Computed properties of TaNbV2O8 (P-1)

TaNbV2O8 was built from TaNb3O8 (C2/m; itself made from NbO2 by substitution) by replacing 66.7% of the Nb by V in an ordered pattern.

VASP relaxed the cell in PBE, with PBE PAW potentials (O, V_sv, Nb_sv, Ta_pv), a 520 eV cutoff, Gaussian smearing of 0.1 eV. A copy was also relaxed with the machine-learned potential CHGNet 0.3.0.

Computing times, on virtual CPUs of a shared server
Method | k-points | One run
PBE (VASP) | 6×6×6 | 2.9 min on 12 CPUs
CHGNet 0.3.0 | n/a | under 1 s on 1 CPU
One run is the wall time to compute the 12-atom cell from scratch, at fixed geometry with those k-points, plus any analysis of its bands, orbitals and charges, which differs between methods.

PBE often misses the gap of magnetic compounds like this one. Bulk TaNbV2O8 was computed with parallel spins. At its relaxed geometry under PBE, one antiparallel start ends about 125 meV per magnetic atom higher, and no other order was tried.

The crystal is triclinic (P-1). Its primitive cell in fractional coordinates:
a, b, c = 5.595, 5.611, 4.744 Å; α, β, γ = 90.02°, 90.02°, 64.67°
O 0.3466 0.3553 0.7004
O 0.6529 0.1452 0.2003
O 0.1474 0.1534 0.2992
O 0.3471 0.8548 0.7997
O 0.8526 0.8466 0.7008
O 0.1478 0.654 0.2
O 0.6534 0.6447 0.2996
O 0.8522 0.346 0.8
V 0.5 0 0.5
V 0.5 0.5 0
Nb 0 0.5 0.5
Ta 0 0 0

At 0 K, CHGNet 0.3.0 finds it unstable, with imaginary vibration at the zone centre (down to 66i cm⁻¹).

Method | Formation energy (eV/atom) | Spin moment per atom (μB) | Volume per atom (Å³) | Bulk modulus (GPa)
PBE | −2.571 | 0.33 | 11.22 | n/a
CHGNet 0.3.0 | n/a | n/a | 11.57 | 177

It has no band gap in PBE, and the states at the Fermi level are mainly V d.